Relaxed structures: InGa4N5

In InGa4N5, one N atom in 15 (next to 2 Ga and 2 In) was replaced by C, Si or P. All runs used one cell of 30 atoms, in which the atoms and the lattice relaxed.

InGa4N5 (Imm2), relaxed in HSE06:
{"group": "Imm2", "cell": {"a": 3.239, "b": 16.278, "c": 4.591}, "sites": [["Ga", "4d", 0, 0.2029, 0.9975], ["Ga", "4d", 0, 0.3957, 0.0004], ["In", "2a", 0, 0, 0.9987], ["N", "2b", 0, 0.5, 0.7944], ["N", "4d", 0, 0.1087, 0.7385], ["N", "4d", 0, 0.2999, 0.742]]}

C substituting for N (next to 2 Ga and 2 In) in InGa4N5 (Imm2), 1 in 15, spin-polarized, relaxed in HSE06:
30
Lattice="-3.2168 0 -4.6192 -6.4362 0 4.6211 1.6084 8.1979 2.3096" pbc="T T T"
In -3.239 0 -4.536
N -3.23 1.812 -3.422
Ga -4.813 1.726 -2.29
Ga -1.622 4.869 -2.312
C -1.608 0 -1.439
N -4.789 0 -1.344
N -4.815 3.292 -1.114
N -1.614 3.306 -1.134
N -1.622 6.386 -1.112
In -6.44 0 0.021
Ga -6.433 3.339 0
Ga -3.206 3.324 0.02
Ga -0.014 3.329 -0.003
Ga -3.205 6.472 0.02
In -3.186 0 0.075
N -6.423 1.802 1.175
N -3.218 1.79 1.237
N -6.442 4.914 1.184
N -3.207 4.906 1.196
N -0.006 4.892 1.176
Ga -4.844 1.718 2.317
Ga -8.041 1.753 2.287
Ga -4.825 4.859 2.309
Ga -1.597 4.874 2.33
N -4.868 0 3.27
N -4.833 3.284 3.493
N -4.815 6.396 3.485
N -1.61 6.408 3.546
Ga -6.432 6.445 4.597
Ga -3.235 6.48 4.626

C substituting for N (next to 2 Ga and 2 In) in InGa4N5 (Imm2), 1 in 15, spin-polarized, relaxed in PBEsol:
30
Lattice="-3.2166 0 -4.6186 -6.4371 0 4.6214 1.6083 8.1925 2.3093" pbc="T T T"
In -3.24 0 -4.552
N -3.224 1.809 -3.417
Ga -4.817 1.723 -2.298
Ga -1.618 4.865 -2.31
N -4.812 0 -1.356
C -1.605 0 -1.417
N -4.818 3.288 -1.117
N -1.612 3.303 -1.13
N -1.616 6.383 -1.108
In -6.441 0 0.037
Ga -6.434 3.338 0
Ga -3.208 3.324 0.014
Ga -0.01 3.328 0
Ga -3.209 6.469 0.011
In -3.188 0 0.054
N -6.425 1.806 1.184
N -3.222 1.793 1.23
N -6.441 4.911 1.186
N -3.21 4.905 1.193
N -0.004 4.889 1.179
Ga -8.041 1.736 2.307
Ga -4.84 1.718 2.316
Ga -4.826 4.855 2.309
Ga -1.6 4.869 2.324
N -4.85 0 3.26
N -4.833 3.282 3.495
N -4.817 6.387 3.493
N -1.614 6.4 3.539
Ga -6.433 6.457 4.616
Ga -3.231 6.474 4.625

C substituting for N (next to 2 Ga and 2 In) in InGa4N5 (Imm2), 1 in 15, spin-polarized, relaxed in r2SCAN:
30
Lattice="-3.2182 0 -4.6201 -6.4391 0 4.6221 1.6091 8.2049 2.3101" pbc="T T T"
In -3.241 0 -4.541
N -3.23 1.819 -3.419
Ga -4.816 1.73 -2.293
Ga -1.622 4.871 -2.312
N -4.797 0 -1.356
C -1.608 0 -1.44
N -4.818 3.294 -1.114
N -1.614 3.308 -1.132
N -1.621 6.386 -1.109
In -6.443 0 0.026
Ga -6.437 3.344 0
Ga -3.208 3.329 0.019
Ga -0.012 3.334 -0.002
Ga -3.207 6.475 0.017
In -3.188 0 0.07
N -6.427 1.811 1.18
N -3.221 1.799 1.237
N -6.444 4.918 1.185
N -3.209 4.911 1.196
N -0.005 4.897 1.178
Ga -4.844 1.722 2.317
Ga -8.044 1.75 2.294
Ga -4.828 4.861 2.31
Ga -1.599 4.876 2.329
N -4.866 0 3.26
N -4.835 3.287 3.495
N -4.818 6.394 3.49
N -1.612 6.406 3.547
Ga -6.435 6.455 4.604
Ga -3.235 6.483 4.627

Si substituting for N (next to 2 Ga and 2 In) in InGa4N5 (Imm2), 1 in 15, spin-polarized, relaxed in HSE06:
30
Lattice="-3.235 0 -4.6502 -6.4817 0 4.6584 1.6175 8.3893 2.3251" pbc="T T T"
In -3.097 0 -4.336
N -3.268 1.919 -3.439
Ga -1.657 5.01 -2.36
Ga -4.849 1.778 -2.284
Si -1.55 0 -1.48
N -4.832 0 -1.349
N -4.836 3.384 -1.132
N -1.635 3.475 -1.149
N -1.65 6.47 -1.114
In -6.483 0 0.031
Ga -6.464 3.444 -0.038
Ga -3.23 3.402 0.024
Ga -0.04 3.379 -0.035
Ga -3.232 6.611 0.041
In -3.303 0 0.233
N -6.437 1.896 1.125
N -0.018 4.914 1.176
N -6.502 5.02 1.183
N -3.219 5.005 1.193
N -3.262 1.87 1.286
Ga -8.077 2.045 2.217
Ga -4.847 4.945 2.287
Ga -1.613 4.987 2.349
Ga -4.9 1.774 2.354
N -4.903 0 3.297
N -4.82 6.493 3.45
N -4.885 3.369 3.508
N -1.644 6.519 3.611
Ga -6.46 6.345 4.542
Ga -3.283 6.615 4.679

Si substituting for N (next to 2 Ga and 2 In) in InGa4N5 (Imm2), 1 in 15, spin-polarized, relaxed in PBEsol (doubtful):
30
Lattice="-3.2247 0 -4.6565 -6.4622 0 4.6655 1.6124 8.3961 2.3283" pbc="T T T"
In -3.089 0 -4.323
N -3.259 1.931 -3.437
Ga -1.651 5.013 -2.364
Ga -4.839 1.783 -2.286
Si -1.516 0 -1.493
N -4.817 0 -1.359
N -4.824 3.389 -1.136
N -1.632 3.482 -1.147
N -1.647 6.465 -1.108
In -6.465 0 0.041
Ga -3.223 3.406 0.023
Ga -0.039 3.383 -0.035
Ga -6.447 3.451 -0.04
Ga -3.226 6.613 0.043
In -3.277 0 0.22
N -6.418 1.905 1.127
N -0.019 4.914 1.181
N -6.484 5.025 1.183
N -3.211 5.007 1.192
N -3.253 1.875 1.283
Ga -8.052 2.049 2.23
Ga -4.835 4.945 2.288
Ga -4.886 1.776 2.357
Ga -1.61 4.99 2.351
N -4.896 0 3.295
N -4.871 3.371 3.511
N -4.806 6.491 3.455
N -1.641 6.521 3.612
Ga -6.44 6.347 4.558
Ga -3.274 6.62 4.685

Si substituting for N (next to 2 Ga and 2 In) in InGa4N5 (Imm2), 1 in 15, spin-polarized, relaxed in r2SCAN:
30
Lattice="-3.2366 0 -4.6495 -6.486 0 4.6585 1.6183 8.3992 2.3248" pbc="T T T"
In -3.097 0 -4.337
N -3.269 1.929 -3.437
Ga -1.657 5.012 -2.359
Ga -4.853 1.783 -2.286
Si -1.554 0 -1.475
N -4.839 0 -1.362
N -4.84 3.388 -1.132
N -1.636 3.478 -1.147
N -1.651 6.47 -1.112
In -6.486 0 0.035
Ga -3.233 3.409 0.023
Ga -0.038 3.387 -0.035
Ga -6.468 3.45 -0.037
Ga -3.235 6.616 0.039
In -3.309 0 0.233
N -6.441 1.905 1.129
N -0.018 4.921 1.177
N -6.505 5.026 1.185
N -3.222 5.011 1.192
N -3.264 1.881 1.286
Ga -8.083 2.04 2.224
Ga -4.85 4.949 2.288
Ga -1.614 4.99 2.347
Ga -4.902 1.78 2.354
N -4.901 0 3.285
N -4.887 3.373 3.509
N -4.823 6.494 3.454
N -1.646 6.518 3.611
Ga -6.464 6.359 4.549
Ga -3.283 6.62 4.679

P substituting for N (next to 2 Ga and 2 In) in InGa4N5 (Imm2), 1 in 15, relaxed in HSE06:
30
Lattice="-3.2719 0 -4.621 -6.5461 0 4.6226 1.6359 8.3161 2.3105" pbc="T T T"
N -3.283 1.87 -3.414
Ga -4.91 1.738 -2.296
Ga -1.662 4.966 -2.333
N -4.94 0 -1.359
P -1.616 0 -1.375
N -4.895 3.34 -1.132
N -1.645 3.418 -1.129
N -1.647 6.446 -1.104
In -6.548 0 0.026
Ga -6.527 3.402 -0.028
Ga -3.273 3.375 0.013
Ga -0.026 3.35 -0.022
Ga -3.274 6.578 0.014
In -9.651 0 0.2
In -3.418 0 0.17
N -6.513 1.86 1.155
N -0.009 4.898 1.182
N -6.557 4.978 1.186
N -3.259 4.976 1.178
N -3.296 1.849 1.251
Ga -8.164 1.986 2.207
Ga -4.927 1.75 2.337
Ga -4.891 4.914 2.283
Ga -1.637 4.942 2.323
N -4.883 0 3.264
N -4.921 3.338 3.497
N -4.877 6.456 3.465
N -1.66 6.467 3.561
Ga -6.528 6.331 4.517
Ga -3.291 6.567 4.648

P substituting for N (next to 2 Ga and 2 In) in InGa4N5 (Imm2), 1 in 15, relaxed in PBEsol:
30
Lattice="-3.2696 0 -4.6218 -6.5414 0 4.6234 1.6348 8.3164 2.3109" pbc="T T T"
N -3.283 1.874 -3.413
Ga -4.908 1.738 -2.296
Ga -1.66 4.965 -2.335
N -4.937 0 -1.365
P -1.613 0 -1.382
N -4.891 3.341 -1.134
N -1.644 3.42 -1.127
N -1.648 6.442 -1.102
In -6.544 0 0.031
Ga -6.522 3.404 -0.03
Ga -3.271 3.376 0.011
Ga -0.025 3.352 -0.024
Ga -3.273 6.579 0.015
In -9.644 0 0.203
In -3.414 0 0.17
N -6.508 1.865 1.156
N -0.01 4.897 1.184
N -6.552 4.978 1.187
N -3.257 4.976 1.177
N -3.293 1.853 1.252
Ga -8.158 1.987 2.209
Ga -4.924 1.749 2.339
Ga -4.887 4.912 2.281
Ga -1.636 4.941 2.322
N -4.88 0 3.257
N -4.917 3.339 3.498
N -4.873 6.451 3.467
N -1.658 6.463 3.563
Ga -6.523 6.33 4.52
Ga -3.289 6.568 4.65

P substituting for N (next to 2 Ga and 2 In) in InGa4N5 (Imm2), 1 in 15, relaxed in r2SCAN:
30
Lattice="-3.2726 0 -4.6231 -6.5474 0 4.6247 1.6363 8.3242 2.3116" pbc="T T T"
N -3.284 1.879 -3.414
Ga -4.912 1.743 -2.299
Ga -1.661 4.968 -2.334
N -4.941 0 -1.372
P -1.617 0 -1.377
N -4.896 3.343 -1.133
N -1.645 3.42 -1.128
N -1.648 6.445 -1.102
In -6.549 0 0.026
Ga -6.528 3.407 -0.028
Ga -3.274 3.38 0.012
Ga -0.025 3.357 -0.022
Ga -3.275 6.582 0.013
In -9.651 0 0.202
In -3.421 0 0.173
N -6.515 1.869 1.157
N -0.009 4.904 1.184
N -6.558 4.982 1.187
N -3.26 4.981 1.179
N -3.296 1.858 1.253
Ga -8.166 1.985 2.212
Ga -4.928 1.754 2.338
Ga -4.892 4.917 2.284
Ga -1.637 4.944 2.323
N -4.883 0 3.253
N -4.922 3.342 3.499
N -4.878 6.456 3.469
N -1.66 6.466 3.564
Ga -6.53 6.34 4.524
Ga -3.292 6.57 4.649
